Crystal record: Sr2ZrTiS6 (P-3m1)

The starting structure is that of BaTiS3 (P6_3/mmc), with Ba replaced by Sr and half of the Ti replaced by Zr in one ordered arrangement.

How was it computed?
The geometry is from PBE (GPAW, 550 eV cutoff) under symmetry constraints. Values from the machine-learned potential SevenNet-0 follow a separate relaxation.

Computing times, on virtual CPUs of a shared server
Method | k-points | One run
PBE (GPAW) | 6×6×6 | 4.1 min on 4 CPUs
SevenNet-0 | n/a | under 1 s on 1 CPU
One run is the wall time to compute the 10-atom cell from scratch, at fixed geometry with those k-points, plus any analysis of its bands, orbitals and charges, which differs between methods.

A machine-learned potential finds that this structure, once disturbed, distorts and gains at least 57 meV per atom. The formation energy's elemental references include the S8 molecule.

Where are the atoms?
The crystal is trigonal (P-3m1). Its primitive cell in extended XYZ format, in Å:
10
Lattice="6.7077 0 0 -3.3538 5.809 0 0 0 6.1006" pbc="T T T"
S 5 0.986 4.656
S 1.646 4.823 1.445
S 0 1.972 1.445
S 3.354 3.837 4.656
S -1.646 4.823 1.445
S 1.708 0.986 4.656
Ti 0 0 0
Sr 0 3.873 5.014
Sr 3.354 1.936 1.087
Zr 0 0 3.05

What does the calculation predict?
Formation energy (eV/atom): PBE gives −1.627, SevenNet-0 gives −1.595
Volume per atom (Å³): PBE gives 23.77, SevenNet-0 gives 24.32

It has no band gap in PBE.

What is known of its stability?
At 0 K, SevenNet-0 finds it unstable against strain.